AgCuPdSn (Pmn21)

The starting structure is that of Ag3Sn (Pmmn), with 1/3 of the Ag replaced by Pd and 1/3 of the Ag replaced by Cu in one ordered arrangement.

How was it computed?
PBEsol: plane-wave DFT (GPAW), gave the structure
PET-MAD-S 1.6: machine-learned potential, relaxed for itself

Computing times, on virtual CPUs of a shared server
Method | k-points | One run
PBEsol (GPAW) | 8×7×6 | 2.5 min on 8 CPUs
MS2 (GPAW) | 8×7×6 | 4.6 min on 8 CPUs
PET-MAD-S 1.6 | n/a | under 1 s on 1 CPU
One run is the wall time to compute the 8-atom cell from scratch, at fixed geometry with those k-points, plus any analysis of its bands, orbitals and charges, which differs between methods.

The density of states is a broadened average over interpolated bands, and can be 20% or more from the value at the Fermi level itself.

Where are the atoms?
data_AgCuPdSn
_symmetry_space_group_name_H-M 'Pmn21'
_symmetry_Int_Tables_number 31
_cell_length_a 4.526
_cell_length_b 4.987
_cell_length_c 5.63
_cell_angle_alpha 90
_cell_angle_beta 90
_cell_angle_gamma 90
loop_
_atom_site_label
_atom_site_fract_x
_atom_site_fract_y
_atom_site_fract_z
Cu1 0 0.682 0.5063
Pd1 0 0.187 0.7473
Ag1 0 0.1515 0.2478
Sn1 0 0.6577 0.9985

What is known of its stability?
At 0 K, PET-MAD-S 1.6 finds no imaginary vibration in a supercell of 64 atoms.

What does the calculation predict?
Method | Formation energy (eV/atom) | Volume per atom (Å³) | Bulk modulus (GPa) | Density of states at E_F (states/eV per atom)
PBEsol | −0.196 | 15.88 | n/a | 0.37
PET-MAD-S 1.6 | −0.124 | 16.21 | 106 | n/a

It has no band gap in PBEsol.